TaPt4Se10 (C2/m)

The starting structure is that of PtSe2 (P-3m1), with 1/5 of the Pt replaced by Ta in one ordered arrangement.

How was it computed?
r2SCAN+rVV10: meta-GGA DFT (VASP), gave the structure
rev-vdW-DF2: plane-wave DFT (VASP), relaxed for itself

Computing times, on virtual CPUs of a shared Intel Xeon server
Method | k-points | One run
r2SCAN+rVV10 (VASP) | 9×9×2 | 6 min on 16 CPUs
rev-vdW-DF2 (VASP) | 9×9×2 | 3.4 min on 12 CPUs
MVS (VASP) | 9×9×2 | 14 min on 8 CPUs
One run is the wall time to compute the 15-atom cell from scratch, at fixed geometry with those k-points, plus any analysis of its bands, orbitals and charges, which differs between methods.

A machine-learned potential finds that this structure, once disturbed, distorts and gains at least 22 meV per atom. The density of states is a broadened average over interpolated bands, and can be 20% or more from the value at the Fermi level itself.

Where are the atoms?
The crystal is monoclinic (C2/m). Its primitive cell in extended XYZ format, in Å:
15
Lattice="6.5343 -1.8427 -0.0196 6.5343 1.8427 -0.0196 -1.1634 0 13.8655" pbc="T T T"
Se 5.125 0 11.274
Se 8.569 0 10.832
Se 11.245 0 0.135
Se 0.66 0 13.691
Se 3.336 0 2.995
Se 6.78 0 2.553
Se 8.308 0 5.811
Se 11.667 0 5.188
Se 0.238 0 8.639
Se 3.597 0 8.015
Ta 6.534 0 -0.02
Pt 8.453 0 8.317
Pt 0.35 0 11.137
Pt 11.555 0 2.69
Pt 3.453 0 5.509

What does the calculation predict?
Property | Method and value
Formation energy (eV/atom) | r2SCAN+rVV10 gives −0.490, rev-vdW-DF2 gives −0.403
Volume per atom (Å³) | r2SCAN+rVV10 gives 22.26, rev-vdW-DF2 gives 21.71
Density of states within 0.4 eV of E_F (states/eV per atom) | r2SCAN+rVV10 gives 0.34, rev-vdW-DF2 gives 0.39

It has no band gap in r2SCAN+rVV10, and the states at the Fermi level are mainly Pt d, Ta d and Se p. The tight-binding model GFN1-xTB has no result, as it relaxes the crystal to another structure.